Relaxed structures: MgCdTe2

The crystal structure of MgCdTe2 was changed from R3m to I-42d or P-4m2. The composition was held, and the atoms and the lattice relaxed within each structure's symmetry.

MgCdTe2 (R3m), relaxed in r2SCAN+D3(BJ) (GPAW):
{"group": "R3m", "cell": {"a": 4.575, "c": 22.335}, "sites": [["Cd", "3a", 0, 0, 0.0005], ["Mg", "3a", 0, 0, 0.4991], ["Te", "3a", 0, 0, 0.1266], ["Te", "3a", 0, 0, 0.6237]]}

MgCdTe2 (I-42d), relaxed in PBE (VASP):
{"group": "I-42d", "cell": {"a": 6.556, "c": 13.147}, "sites": [["Cd", "4b", 0, 0, 0.5], ["Mg", "4a", 0, 0, 0], ["Te", "8d", 0.2432, 0.75, 0.125]]}

MgCdTe2 (P-4m2), relaxed in PBE (VASP):
{"group": "P-4m2", "cell": {"a": 4.65, "c": 6.536}, "sites": [["Cd", "1a", 0, 0, 0], ["Mg", "1c", 0.5, 0.5, 0.5], ["Te", "2g", 0, 0.5, 0.2565]]}
